Relaxed structures: Sc4GeC2Bi

In Sc4GeC2Bi, one C atom in 8 was replaced by B or P. All runs used one cell of 32 atoms, in which the atoms and the lattice relaxed.

B substituting for C in Sc4GeC2Bi (P-6m2), 1 in 8, relaxed in r2SCAN (VASP):
{"group": "P3m1", "cell": {"a": 6.83, "c": 14.33}, "sites": [["B", "1a", 0, 0, 0.2394], ["Bi", "1b", "1/3", "2/3", 0.5019], ["Bi", "3d", 0.3339, 0.167, 0.5015], ["C", "1a", 0, 0, 0.7607], ["C", "3d", 0.5007, 0.0014, 0.7567], ["C", "3d", 0.5007, 0.0014, 0.2431], ["Ge", "1c", "2/3", "1/3", 0.9987], ["Ge", "3d", 0.1897, 0.3795, 0.9988], ["Sc", "1b", "1/3", "2/3", 0.1592], ["Sc", "1b", "1/3", "2/3", 0.8404], ["Sc", "1c", "2/3", "1/3", 0.3207], ["Sc", "1c", "2/3", "1/3", 0.6781], ["Sc", "3d", 0.1656, 0.3311, 0.6779], ["Sc", "3d", 0.1683, 0.3365, 0.3234], ["Sc", "3d", 0.3343, 0.1672, 0.8487], ["Sc", "3d", 0.3384, 0.1692, 0.1503]]}

B substituting for C in Sc4GeC2Bi (P-6m2), 1 in 8, relaxed in PBEsol (VASP):
{"group": "P3m1", "cell": {"a": 6.739, "c": 14.281}, "sites": [["B", "1a", 0, 0, 0.24], ["Bi", "1b", "1/3", "2/3", 0.502], ["Bi", "3d", 0.3339, 0.1669, 0.5012], ["C", "1a", 0, 0, 0.7604], ["C", "3d", 0.5006, 0.0013, 0.2426], ["C", "3d", 0.5006, 0.0013, 0.7571], ["Ge", "1c", "2/3", "1/3", 0.9987], ["Ge", "3d", 0.1863, 0.3725, 0.999], ["Sc", "1b", "1/3", "2/3", 0.1582], ["Sc", "1b", "1/3", "2/3", 0.8413], ["Sc", "1c", "2/3", "1/3", 0.3203], ["Sc", "1c", "2/3", "1/3", 0.6786], ["Sc", "3d", 0.1657, 0.3314, 0.6784], ["Sc", "3d", 0.169, 0.338, 0.3233], ["Sc", "3d", 0.3337, 0.1668, 0.8482], ["Sc", "3d", 0.3388, 0.1694, 0.1503]]}

P substituting for C in Sc4GeC2Bi (P-6m2), 1 in 8, relaxed in r2SCAN (VASP):
{"group": "P3m1", "cell": {"a": 6.878, "c": 14.26}, "sites": [["Bi", "1b", "1/3", "2/3", 0.5049], ["Bi", "3d", 0.3324, 0.1662, 0.5005], ["C", "1a", 0, 0, 0.7605], ["C", "3d", 0.5007, 0.0013, 0.2436], ["C", "3d", 0.5007, 0.0014, 0.7561], ["Ge", "1c", "2/3", "1/3", 0.9948], ["Ge", "3d", 0.1897, 0.3795, 0.9993], ["P", "1a", 0, 0, 0.2389], ["Sc", "1b", "1/3", "2/3", 0.1588], ["Sc", "1b", "1/3", "2/3", 0.8401], ["Sc", "1c", "2/3", "1/3", 0.3232], ["Sc", "1c", "2/3", "1/3", 0.6773], ["Sc", "3d", 0.1652, 0.3304, 0.6775], ["Sc", "3d", 0.1778, 0.3555, 0.3292], ["Sc", "3d", 0.3339, 0.167, 0.8478], ["Sc", "3d", 0.3561, 0.178, 0.1466]]}

P substituting for C in Sc4GeC2Bi (P-6m2), 1 in 8, relaxed in PBEsol (VASP):
{"group": "P3m1", "cell": {"a": 6.784, "c": 14.227}, "sites": [["Bi", "1b", "1/3", "2/3", 0.5052], ["Bi", "3d", 0.3331, 0.1665, 0.5003], ["C", "1a", 0, 0, 0.7599], ["C", "3d", 0.5005, 0.0011, 0.2431], ["C", "3d", 0.5006, 0.0012, 0.7565], ["Ge", "1c", "2/3", "1/3", 0.9947], ["Ge", "3d", 0.1849, 0.3699, 0.9993], ["P", "1a", 0, 0, 0.2395], ["Sc", "1b", "1/3", "2/3", 0.158], ["Sc", "1b", "1/3", "2/3", 0.841], ["Sc", "1c", "2/3", "1/3", 0.3227], ["Sc", "1c", "2/3", "1/3", 0.6778], ["Sc", "3d", 0.1654, 0.3307, 0.6779], ["Sc", "3d", 0.1781, 0.3562, 0.3289], ["Sc", "3d", 0.3334, 0.1667, 0.847], ["Sc", "3d", 0.3558, 0.1779, 0.1473]]}
